Tetragonal Ni4MnFe3 from first principles

Ni4MnFe3 was derived from NiFe (P4/mmm) by replacing 25% of the Fe by Mn in an ordered pattern.

The geometry is from PBEsol (VASP, 500 eV cutoff) under symmetry constraints. Single-point runs followed with the hybrid HSE06 (our DFT code).

Computing times, on virtual CPUs of a shared AMD EPYC server
Method | k-points | One run
PBEsol (VASP) | 11×11×11 | not given
mBEEF (VASP) | 11×11×11 | not given
r2SCAN+rVV10 (our DFT code) | 11×11×11 | 73 s on 2 CPUs
HSE06 (our DFT code) | 9×9×9 | 62 s on 16 CPUs
PBEsol+DMFT (w2dynamics) | 12×12×12 | not given
One run is the wall time to compute the 8-atom cell from scratch, at fixed geometry with those k-points, plus any analysis of its bands, orbitals and charges, which differs between methods. DMFT's k-points and times are for primitive cells, which can have fewer atoms, and one run covers its bands and all the iterations of its loop.

The formation energy's elemental references include antiferromagnetic fcc Mn. The anisotropy is the energy with the spins across an axis, as a mean over such directions, less that with them along it. Here that axis is the crystal's main axis of symmetry. It is the spin-orbit part alone, with no dipolar or shape energy, for a perfectly ordered crystal at 0 K, from the magnetic force theorem on a finer k-mesh than the one listed (in the first method, 18×18×18). In tests on 17 metals, PBEsol gave the measured sign for 16, but came within a factor of two for only 10. HSE06 tends to make a metal's bands too wide and its moments too large, so a GGA is often nearer to measurement. Bulk Ni4MnFe3 was computed with parallel spins. At its relaxed geometry under PBEsol, one antiparallel start ends within 15 meV per magnetic atom, so the true order is left open.

The crystal is tetragonal (I4/mmm). Its primitive cell in POSCAR format:
Ni4MnFe3
1.0
0 4.9292 0
-4.9292 0 0
2.4646 2.4646 3.5401
Mn Fe Ni
1 3 4
Direct
0 0 0
0 0.5 0
0.5 0 0
0.5 0.5 0
0 0 0.5
0 0.5 0.5
0.5 0 0.5
0.5 0.5 0.5

Property | Method and value
Formation energy (eV/atom) | PBEsol gives −0.017
Spin moment per atom (μB) | PBEsol gives 1.47, HSE06 gives 1.89
Volume per atom (Å³) | PBEsol gives 10.75
Magnetocrystalline anisotropy (positive for an easy axis), in meV/atom | PBEsol gives 0.055

It has no band gap in PBEsol, and the states at the Fermi level are mainly Fe d, Ni d and Mn d. It has none in HSE06 either. Dynamical mean-field theory (PBEsol+DMFT in w2dynamics; U = 6.6 eV and J = 0.82 eV on Fe d; U = 6 eV and J = 0.76 eV on Mn d; U = 8.5 eV and J = 0.93 eV on Ni d) describes the paramagnet at 600 K. Such results depend on U and J. The paramagnet is a bad metal, in which d electrons of Mn and Fe scatter too strongly to form quasiparticles, so it has no mass enhancement. It has unscreened d moments of up to 2.9 μB.

At 0 K, PBEsol in our DFT code finds no imaginary vibration at the zone centre.